Relaxed structures: Pb6CdSnS8

In Pb6CdSnS8, every S atom was replaced by Se or Te. Each began in the structure of Pb6CdSnS8, and the atoms and the lattice relaxed within its symmetry.

Pb6CdSnS8 (P2/m), relaxed in r2SCAN (VASP):
{"group": "P2/m", "cell": {"a": 7.237, "b": 4.167, "c": 13.8, "beta": 100.23}, "sites": [["Cd", "1e", 0.5, 0.5, 0], ["Pb", "1a", 0, 0, 0], ["Pb", "1f", 0, 0.5, 0.5], ["Pb", "2m", 0.255, 0, 0.7547], ["Pb", "2n", 0.2546, 0.5, 0.2472], ["S", "2m", 0.1328, 0, 0.374], ["S", "2m", 0.3863, 0, 0.1143], ["S", "2n", 0.1467, 0.5, 0.8819], ["S", "2n", 0.3829, 0.5, 0.6233], ["Sn", "1g", 0.5, 0, 0.5]]}

Pb6CdSnS8 (P2/m), relaxed in PBEsol (VASP):
{"group": "P2/m", "cell": {"a": 7.147, "b": 4.112, "c": 13.622, "beta": 100.17}, "sites": [["Cd", "1e", 0.5, 0.5, 0], ["Pb", "1a", 0, 0, 0], ["Pb", "1f", 0, 0.5, 0.5], ["Pb", "2m", 0.254, 0, 0.7528], ["Pb", "2n", 0.2522, 0.5, 0.2452], ["S", "2m", 0.1331, 0, 0.3735], ["S", "2m", 0.3873, 0, 0.113], ["S", "2n", 0.1431, 0.5, 0.8803], ["S", "2n", 0.3823, 0.5, 0.6226], ["Sn", "1g", 0.5, 0, 0.5]]}

Pb6CdSnSe8 (P2/m), relaxed in PBEsol (VASP):
{"group": "P2/m", "cell": {"a": 7.391, "b": 4.258, "c": 14.11, "beta": 100.08}, "sites": [["Cd", "1e", 0.5, 0.5, 0], ["Pb", "1a", 0, 0, 0], ["Pb", "1f", 0, 0.5, 0.5], ["Pb", "2m", 0.2528, 0, 0.751], ["Pb", "2n", 0.2506, 0.5, 0.2441], ["Se", "2m", 0.1324, 0, 0.3734], ["Se", "2m", 0.3869, 0, 0.1132], ["Se", "2n", 0.1407, 0.5, 0.8794], ["Se", "2n", 0.3813, 0.5, 0.6225], ["Sn", "1g", 0.5, 0, 0.5]]}

Pb6CdSnTe8 (P2/m), relaxed in PBEsol (VASP):
{"group": "P2/m", "cell": {"a": 7.806, "b": 4.505, "c": 14.92, "beta": 100.01}, "sites": [["Cd", "1e", 0.5, 0.5, 0], ["Pb", "1a", 0, 0, 0], ["Pb", "1f", 0, 0.5, 0.5], ["Pb", "2m", 0.2511, 0, 0.749], ["Pb", "2n", 0.2494, 0.5, 0.2433], ["Sn", "1g", 0.5, 0, 0.5], ["Te", "2m", 0.1319, 0, 0.3735], ["Te", "2m", 0.3858, 0, 0.1145], ["Te", "2n", 0.1391, 0.5, 0.8785], ["Te", "2n", 0.3812, 0.5, 0.6222]]}

Pb6CdSnSe8 (P2/m), held on the lattice of Pb6CdSnS8, relaxed in r2SCAN (VASP):
{"group": "P2/m", "cell": {"a": 7.237, "b": 4.167, "c": 13.798, "beta": 100.23}, "sites": [["Cd", "1e", 0.5, 0.5, 0], ["Pb", "1a", 0, 0, 0], ["Pb", "1f", 0, 0.5, 0.5], ["Pb", "2m", 0.2518, 0, 0.7495], ["Pb", "2n", 0.2496, 0.5, 0.2427], ["Se", "2m", 0.1335, 0, 0.3735], ["Se", "2m", 0.387, 0, 0.1139], ["Se", "2n", 0.142, 0.5, 0.8793], ["Se", "2n", 0.3827, 0.5, 0.622], ["Sn", "1g", 0.5, 0, 0.5]]}

Pb6CdSnSe8 (P2/m), held on the lattice of Pb6CdSnS8, relaxed in PBEsol (VASP):
{"group": "P2/m", "cell": {"a": 7.147, "b": 4.112, "c": 13.622, "beta": 100.18}, "sites": [["Cd", "1e", 0.5, 0.5, 0], ["Pb", "1a", 0, 0, 0], ["Pb", "1f", 0, 0.5, 0.5], ["Pb", "2m", 0.2512, 0, 0.7487], ["Pb", "2n", 0.2491, 0.5, 0.2417], ["Se", "2m", 0.1339, 0, 0.3733], ["Se", "2m", 0.3878, 0, 0.1134], ["Se", "2n", 0.1419, 0.5, 0.8791], ["Se", "2n", 0.383, 0.5, 0.6219], ["Sn", "1g", 0.5, 0, 0.5]]}
